Relaxed structures: MgHgTe2

Biaxial strain was applied to MgHgTe2 in the (001) plane. Positive strain is tensile. The atoms and the rest of the lattice relaxed, so that the only stress is the imposed one.

MgHgTe2 (P-4m2), relaxed in HSE06 (our DFT code):
{"group": "P-4m2", "cell": {"a": 4.624, "c": 6.46}, "sites": [["Hg", "1c", 0.5, 0.5, 0.5], ["Mg", "1a", 0, 0, 0], ["Te", "2g", 0, 0.5, 0.2439]]}

MgHgTe2 (P-4m2), relaxed in vdW-DF-cx (Quantum ESPRESSO):
{"group": "P-4m2", "cell": {"a": 4.628, "c": 6.433}, "sites": [["Hg", "1c", 0.5, 0.5, 0.5], ["Mg", "1a", 0, 0, 0], ["Te", "2g", 0, 0.5, 0.2433]]}

MgHgTe2 (P-4m2), relaxed in vdW-DF3-opt1 (Quantum ESPRESSO):
{"group": "P-4m2", "cell": {"a": 4.623, "c": 6.425}, "sites": [["Hg", "1c", 0.5, 0.5, 0.5], ["Mg", "1a", 0, 0, 0], ["Te", "2g", 0, 0.5, 0.2421]]}

MgHgTe2 (P-4m2), relaxed in B3LYP+SOC (our DFT code):
{"group": "P-4m2", "cell": {"a": 4.687, "c": 6.56}, "sites": [["Hg", "1c", 0.5, 0.5, 0.5], ["Mg", "1a", 0, 0, 0], ["Te", "2g", 0, 0.5, 0.2415]]}

MgHgTe2 (P-4m2), relaxed in BLYP (SIESTA):
{"group": "P-4m2", "cell": {"a": 4.761, "c": 6.667}, "sites": [["Hg", "1c", 0.5, 0.5, 0.5], ["Mg", "1a", 0, 0, 0], ["Te", "2g", 0, 0.5, 0.2408]]}

MgHgTe2 (P-4m2), -1% biaxial strain in the (001) plane, relaxed in HSE06 (our DFT code):
{"group": "P-4m2", "cell": {"a": 4.577, "c": 6.546}, "sites": [["Hg", "1c", 0.5, 0.5, 0.5], ["Mg", "1a", 0, 0, 0], ["Te", "2g", 0, 0.5, 0.2442]]}

MgHgTe2 (P-4m2), -1% biaxial strain in the (001) plane, relaxed in PBEsol (our DFT code):
{"group": "P-4m2", "cell": {"a": 4.554, "c": 6.498}, "sites": [["Hg", "1c", 0.5, 0.5, 0.5], ["Mg", "1a", 0, 0, 0], ["Te", "2g", 0, 0.5, 0.2455]]}

MgHgTe2 (P-4m2), -1% biaxial strain in the (001) plane, relaxed in r2SCAN (our DFT code):
{"group": "P-4m2", "cell": {"a": 4.586, "c": 6.542}, "sites": [["Hg", "1c", 0.5, 0.5, 0.5], ["Mg", "1a", 0, 0, 0], ["Te", "2g", 0, 0.5, 0.2432]]}

MgHgTe2 (P-4m2), -1% biaxial strain in the (001) plane, relaxed in vdW-DF3-opt1 (Quantum ESPRESSO):
{"group": "P-4m2", "cell": {"a": 4.577, "c": 6.517}, "sites": [["Hg", "1c", 0.5, 0.5, 0.5], ["Mg", "1a", 0, 0, 0], ["Te", "2g", 0, 0.5, 0.2424]]}

MgHgTe2 (P-4m2), -1% biaxial strain in the (001) plane, relaxed in B3LYP+SOC (our DFT code):
{"group": "P-4m2", "cell": {"a": 4.641, "c": 6.639}, "sites": [["Hg", "1c", 0.5, 0.5, 0.5], ["Mg", "1a", 0, 0, 0], ["Te", "2g", 0, 0.5, 0.2417]]}

MgHgTe2 (P-4m2), -1% biaxial strain in the (001) plane, relaxed in BLYP (SIESTA):
{"group": "P-4m2", "cell": {"a": 4.713, "c": 6.758}, "sites": [["Hg", "1c", 0.5, 0.5, 0.5], ["Mg", "1a", 0, 0, 0], ["Te", "2g", 0, 0.5, 0.2409]]}

MgHgTe2 (P-4m2), -0.5% biaxial strain in the (001) plane, relaxed in HSE06 (our DFT code):
{"group": "P-4m2", "cell": {"a": 4.601, "c": 6.503}, "sites": [["Hg", "1c", 0.5, 0.5, 0.5], ["Mg", "1a", 0, 0, 0], ["Te", "2g", 0, 0.5, 0.2441]]}

MgHgTe2 (P-4m2), -0.5% biaxial strain in the (001) plane, relaxed in PBEsol (our DFT code):
{"group": "P-4m2", "cell": {"a": 4.577, "c": 6.453}, "sites": [["Hg", "1c", 0.5, 0.5, 0.5], ["Mg", "1a", 0, 0, 0], ["Te", "2g", 0, 0.5, 0.2453]]}

MgHgTe2 (P-4m2), -0.5% biaxial strain in the (001) plane, relaxed in r2SCAN (our DFT code):
{"group": "P-4m2", "cell": {"a": 4.609, "c": 6.498}, "sites": [["Hg", "1c", 0.5, 0.5, 0.5], ["Mg", "1a", 0, 0, 0], ["Te", "2g", 0, 0.5, 0.2431]]}

MgHgTe2 (P-4m2), -0.5% biaxial strain in the (001) plane, relaxed in vdW-DF3-opt1 (Quantum ESPRESSO):
{"group": "P-4m2", "cell": {"a": 4.6, "c": 6.471}, "sites": [["Hg", "1c", 0.5, 0.5, 0.5], ["Mg", "1a", 0, 0, 0], ["Te", "2g", 0, 0.5, 0.2423]]}

MgHgTe2 (P-4m2), -0.5% biaxial strain in the (001) plane, relaxed in B3LYP+SOC (our DFT code):
{"group": "P-4m2", "cell": {"a": 4.664, "c": 6.599}, "sites": [["Hg", "1c", 0.5, 0.5, 0.5], ["Mg", "1a", 0, 0, 0], ["Te", "2g", 0, 0.5, 0.2416]]}

MgHgTe2 (P-4m2), -0.5% biaxial strain in the (001) plane, relaxed in BLYP (SIESTA):
{"group": "P-4m2", "cell": {"a": 4.737, "c": 6.713}, "sites": [["Hg", "1c", 0.5, 0.5, 0.5], ["Mg", "1a", 0, 0, 0], ["Te", "2g", 0, 0.5, 0.2409]]}

MgHgTe2 (P-4m2), +0.5% biaxial strain in the (001) plane, relaxed in HSE06 (our DFT code):
{"group": "P-4m2", "cell": {"a": 4.647, "c": 6.417}, "sites": [["Hg", "1c", 0.5, 0.5, 0.5], ["Mg", "1a", 0, 0, 0], ["Te", "2g", 0, 0.5, 0.2438]]}

MgHgTe2 (P-4m2), +0.5% biaxial strain in the (001) plane, relaxed in PBEsol (our DFT code):
{"group": "P-4m2", "cell": {"a": 4.623, "c": 6.362}, "sites": [["Hg", "1c", 0.5, 0.5, 0.5], ["Mg", "1a", 0, 0, 0], ["Te", "2g", 0, 0.5, 0.245]]}

MgHgTe2 (P-4m2), +0.5% biaxial strain in the (001) plane, relaxed in r2SCAN (our DFT code):
{"group": "P-4m2", "cell": {"a": 4.655, "c": 6.408}, "sites": [["Hg", "1c", 0.5, 0.5, 0.5], ["Mg", "1a", 0, 0, 0], ["Te", "2g", 0, 0.5, 0.2428]]}

MgHgTe2 (P-4m2), +0.5% biaxial strain in the (001) plane, relaxed in vdW-DF3-opt1 (Quantum ESPRESSO):
{"group": "P-4m2", "cell": {"a": 4.646, "c": 6.377}, "sites": [["Hg", "1c", 0.5, 0.5, 0.5], ["Mg", "1a", 0, 0, 0], ["Te", "2g", 0, 0.5, 0.2419]]}

MgHgTe2 (P-4m2), +0.5% biaxial strain in the (001) plane, relaxed in B3LYP+SOC (our DFT code):
{"group": "P-4m2", "cell": {"a": 4.711, "c": 6.518}, "sites": [["Hg", "1c", 0.5, 0.5, 0.5], ["Mg", "1a", 0, 0, 0], ["Te", "2g", 0, 0.5, 0.2413]]}

MgHgTe2 (P-4m2), +0.5% biaxial strain in the (001) plane, relaxed in BLYP (SIESTA):
{"group": "P-4m2", "cell": {"a": 4.784, "c": 6.62}, "sites": [["Hg", "1c", 0.5, 0.5, 0.5], ["Mg", "1a", 0, 0, 0], ["Te", "2g", 0, 0.5, 0.2407]]}

MgHgTe2 (P-4m2), +1% biaxial strain in the (001) plane, relaxed in HSE06 (our DFT code):
{"group": "P-4m2", "cell": {"a": 4.67, "c": 6.373}, "sites": [["Hg", "1c", 0.5, 0.5, 0.5], ["Mg", "1a", 0, 0, 0], ["Te", "2g", 0, 0.5, 0.2436]]}

MgHgTe2 (P-4m2), +1% biaxial strain in the (001) plane, relaxed in PBEsol (our DFT code):
{"group": "P-4m2", "cell": {"a": 4.646, "c": 6.316}, "sites": [["Hg", "1c", 0.5, 0.5, 0.5], ["Mg", "1a", 0, 0, 0], ["Te", "2g", 0, 0.5, 0.2448]]}

MgHgTe2 (P-4m2), +1% biaxial strain in the (001) plane, relaxed in r2SCAN (our DFT code):
{"group": "P-4m2", "cell": {"a": 4.678, "c": 6.363}, "sites": [["Hg", "1c", 0.5, 0.5, 0.5], ["Mg", "1a", 0, 0, 0], ["Te", "2g", 0, 0.5, 0.2426]]}

MgHgTe2 (P-4m2), +1% biaxial strain in the (001) plane, relaxed in vdW-DF-cx (Quantum ESPRESSO):
{"group": "P-4m2", "cell": {"a": 4.674, "c": 6.338}, "sites": [["Hg", "1c", 0.5, 0.5, 0.5], ["Mg", "1a", 0, 0, 0], ["Te", "2g", 0, 0.5, 0.243]]}

MgHgTe2 (P-4m2), +1% biaxial strain in the (001) plane, relaxed in vdW-DF3-opt1 (Quantum ESPRESSO):
{"group": "P-4m2", "cell": {"a": 4.669, "c": 6.33}, "sites": [["Hg", "1c", 0.5, 0.5, 0.5], ["Mg", "1a", 0, 0, 0], ["Te", "2g", 0, 0.5, 0.2417]]}

MgHgTe2 (P-4m2), +1% biaxial strain in the (001) plane, relaxed in B3LYP+SOC (our DFT code):
{"group": "P-4m2", "cell": {"a": 4.735, "c": 6.477}, "sites": [["Hg", "1c", 0.5, 0.5, 0.5], ["Mg", "1a", 0, 0, 0], ["Te", "2g", 0, 0.5, 0.2412]]}

MgHgTe2 (P-4m2), +1% biaxial strain in the (001) plane, relaxed in BLYP (SIESTA):
{"group": "P-4m2", "cell": {"a": 4.808, "c": 6.574}, "sites": [["Hg", "1c", 0.5, 0.5, 0.5], ["Mg", "1a", 0, 0, 0], ["Te", "2g", 0, 0.5, 0.2406]]}

MgHgTe2 (P-4m2), +1% biaxial strain in the (001) plane, other dimensions held, relaxed in HSE06 (our DFT code):
{"group": "P-4m2", "cell": {"a": 4.67, "c": 6.46}, "sites": [["Hg", "1c", 0.5, 0.5, 0.5], ["Mg", "1a", 0, 0, 0], ["Te", "2g", 0, 0.5, 0.2441]]}

MgHgTe2 (P-4m2), +1% biaxial strain in the (001) plane, other dimensions held, relaxed in PBEsol (our DFT code):
{"group": "P-4m2", "cell": {"a": 4.646, "c": 6.408}, "sites": [["Hg", "1c", 0.5, 0.5, 0.5], ["Mg", "1a", 0, 0, 0], ["Te", "2g", 0, 0.5, 0.2454]]}

MgHgTe2 (P-4m2), +1% biaxial strain in the (001) plane, other dimensions held, relaxed in r2SCAN (our DFT code):
{"group": "P-4m2", "cell": {"a": 4.678, "c": 6.454}, "sites": [["Hg", "1c", 0.5, 0.5, 0.5], ["Mg", "1a", 0, 0, 0], ["Te", "2g", 0, 0.5, 0.2431]]}

MgHgTe2 (P-4m2), +1% biaxial strain in the (001) plane, other dimensions held, relaxed in vdW-DF3-opt1 (Quantum ESPRESSO):
{"group": "P-4m2", "cell": {"a": 4.669, "c": 6.424}, "sites": [["Hg", "1c", 0.5, 0.5, 0.5], ["Mg", "1a", 0, 0, 0], ["Te", "2g", 0, 0.5, 0.2423]]}

MgHgTe2 (P-4m2), +1% biaxial strain in the (001) plane, other dimensions held, relaxed in B3LYP+SOC (our DFT code):
{"group": "P-4m2", "cell": {"a": 4.735, "c": 6.559}, "sites": [["Hg", "1c", 0.5, 0.5, 0.5], ["Mg", "1a", 0, 0, 0], ["Te", "2g", 0, 0.5, 0.2415]]}

MgHgTe2 (P-4m2), +1% biaxial strain in the (001) plane, other dimensions held, relaxed in BLYP (SIESTA):
{"group": "P-4m2", "cell": {"a": 4.808, "c": 6.666}, "sites": [["Hg", "1c", 0.5, 0.5, 0.5], ["Mg", "1a", 0, 0, 0], ["Te", "2g", 0, 0.5, 0.2407]]}
